Relaxed structures: AlSb

A uniaxial stress strained AlSb along [111]. Positive strain is tensile. The atoms and the rest of the lattice relaxed, so that the only stress is the imposed one.

AlSb (F-43m), -1% uniaxial strain along [111], relaxed in PBE (VASP):
{"group": "R3m", "cell": {"a": 4.416, "c": 10.686}, "sites": [["Al", "3a", 0, 0, 0.9994], ["Sb", "3a", 0, 0, 0.2506]]}

AlSb (F-43m), -2% uniaxial strain along [111], relaxed in PBE (VASP):
{"group": "R3m", "cell": {"a": 4.425, "c": 10.578}, "sites": [["Al", "3a", 0, 0, 0.0013], ["Sb", "3a", 0, 0, 0.7487]]}

AlSb (F-43m), -3% uniaxial strain along [111], relaxed in PBE (VASP):
{"group": "R3m", "cell": {"a": 4.436, "c": 10.47}, "sites": [["Al", "3a", 0, 0, 0.998], ["Sb", "3a", 0, 0, 0.252]]}

AlSb (F-43m), -3% uniaxial strain along [111], other dimensions held, relaxed in PBE (VASP):
{"group": "R3m", "cell": {"a": 4.407, "c": 10.47}, "sites": [["Al", "3a", 0, 0, 0.0017], ["Sb", "3a", 0, 0, 0.7483]]}
